Relaxed structures: AsNbS4

In a sheet of AsNbS4, every S atom was replaced by Se or Te. Each began in the structure of AsNbS4, and the atoms and the in-plane lattice relaxed within its symmetry.

A sheet of AsNbS4, relaxed in PBEsol (VASP):
6
Lattice="6.0287 0 0 0 3.3601 0 0 0 16.2543" pbc="T T F"
S 3.997 0 6.498
S 1.054 1.68 6.666
Nb 2.992 1.68 7.9
As 6.016 0 8.436
S 3.836 0 9.588
S 1.196 1.68 9.747

A sheet of AsNbS4, relaxed in PBE (CP2K):
6
Lattice="6.1301 0 0 0 3.4535 0 0 0 16.2543" pbc="T T F"
S 4.054 0 6.474
S 1.118 1.727 6.633
Nb 3.042 1.727 7.861
As 6.11 0 8.495
S 3.899 0 9.594
S 1.188 1.727 9.777

A sheet of AsNbSe4, relaxed in PBEsol (VASP):
6
Lattice="6.3244 0 0 0 3.454 0 0 0 16.4656" pbc="T T F"
Se 4.228 0 6.531
Se 1.117 1.727 6.64
Nb 3.125 1.727 8.03
As 6.251 0 8.533
Se 4.032 0 9.823
Se 1.274 1.727 9.947

A sheet of AsNbSe4, relaxed in PBE (CP2K):
6
Lattice="6.4097 0 0 0 3.6051 0 0 0 16.4656" pbc="T T F"
Se 4.269 0 6.492
Se 1.148 1.803 6.638
Nb 3.174 1.803 7.969
As 6.372 0 8.615
Se 4.069 0 9.806
Se 1.264 1.803 9.984

A sheet of AsNbTe4, unstable to distortion according to a learned potential, relaxed in PBEsol (VASP):
6
Lattice="6.8585 0 0 0 3.5693 0 0 0 16.7666" pbc="T T F"
Te 4.658 0 6.557
Te 1.233 1.785 6.585
Nb 3.368 1.785 8.19
As 6.703 0 8.709
Te 4.395 0 10.14
Te 1.362 1.785 10.235

A sheet of AsNbTe4, unstable to distortion according to a learned potential, relaxed in PBE (CP2K):
6
Lattice="6.9905 0 0 0 3.7231 0 0 0 16.7666" pbc="T T F"
Te 4.728 0 6.536
Te 1.291 1.862 6.539
Nb 3.436 1.862 8.155
As 6.856 0 8.78
Te 4.464 0 10.143
Te 1.36 1.862 10.263

A sheet of AsNbSe4, held on the lattice of AsNbS4, relaxed in PBEsol (VASP):
6
Lattice="6.0289 0 0 0 3.3607 0 0 0 16.2543" pbc="T T F"
Se 4.043 0 6.388
Se 1.048 1.68 6.486
Nb 2.993 1.68 7.971
As 5.947 0 8.356
Se 3.869 0 9.771
Se 1.19 1.68 9.863

A sheet of AsNbSe4, held on the lattice of AsNbS4, relaxed in PBE (CP2K):
6
Lattice="6.1284 0 0 0 3.4535 0 0 0 16.2543" pbc="T T F"
Se 4.105 0 6.366
Se 1.075 1.727 6.464
Nb 3.041 1.727 7.931
As 6.057 0 8.415
Se 3.918 0 9.769
Se 1.21 1.727 9.89
